Relaxed structures: MgSn5O6

Biaxial strain was applied to MgSn5O6 in the (001) plane. Positive strain is tensile. Indices refer to the conventional cell of the ordered crystal (P4mm). The atoms and the rest of the lattice relaxed, so that the only stress is the imposed one.

MgSn5O6 (P4mm), -1.2% biaxial strain in the (001) plane, relaxed in PBE+D3(BJ) (VASP):
{"group": "P4mm", "cell": {"a": 3.817, "c": 14.103}, "sites": [["Mg", "1b", 0.5, 0.5, 0.9603], ["O", "2c", 0, 0.5, 0.3296], ["O", "2c", 0, 0.5, 0.6676], ["O", "2c", 0, 0.5, 0.9934], ["Sn", "1a", 0, 0, 0.0729], ["Sn", "1a", 0, 0, 0.4102], ["Sn", "1a", 0, 0, 0.7489], ["Sn", "1b", 0.5, 0.5, 0.2445], ["Sn", "1b", 0.5, 0.5, 0.582]]}

MgSn5O6 (P4mm), +1.2% biaxial strain in the (001) plane, relaxed in PBE+D3(BJ) (VASP):
{"group": "P4mm", "cell": {"a": 3.91, "c": 13.759}, "sites": [["Mg", "1b", 0.5, 0.5, 0.9633], ["O", "2c", 0, 0.5, 0.3285], ["O", "2c", 0, 0.5, 0.6689], ["O", "2c", 0, 0.5, 0.9912], ["Sn", "1a", 0, 0, 0.0707], ["Sn", "1a", 0, 0, 0.4095], ["Sn", "1a", 0, 0, 0.7506], ["Sn", "1b", 0.5, 0.5, 0.2444], ["Sn", "1b", 0.5, 0.5, 0.5841]]}

MgSn5O6 (P4mm), +2.4% biaxial strain in the (001) plane, relaxed in PBE+D3(BJ) (VASP):
{"group": "P4mm", "cell": {"a": 3.956, "c": 13.572}, "sites": [["Mg", "1b", 0.5, 0.5, 0.9645], ["O", "2c", 0, 0.5, 0.328], ["O", "2c", 0, 0.5, 0.6698], ["O", "2c", 0, 0.5, 0.9899], ["Sn", "1a", 0, 0, 0.0693], ["Sn", "1a", 0, 0, 0.4093], ["Sn", "1a", 0, 0, 0.7518], ["Sn", "1b", 0.5, 0.5, 0.2444], ["Sn", "1b", 0.5, 0.5, 0.5854]]}

MgSn5O6 (P4mm), +2.4% biaxial strain in the (001) plane, other dimensions held, relaxed in PBE+D3(BJ) (VASP):
{"group": "P4mm", "cell": {"a": 3.956, "c": 13.937}, "sites": [["Mg", "1b", 0.5, 0.5, 0.968], ["O", "2c", 0, 0.5, 0.328], ["O", "2c", 0, 0.5, 0.667], ["O", "2c", 0, 0.5, 0.9933], ["Sn", "1a", 0, 0, 0.0708], ["Sn", "1a", 0, 0, 0.4072], ["Sn", "1a", 0, 0, 0.7469], ["Sn", "1b", 0.5, 0.5, 0.2461], ["Sn", "1b", 0.5, 0.5, 0.5844]]}
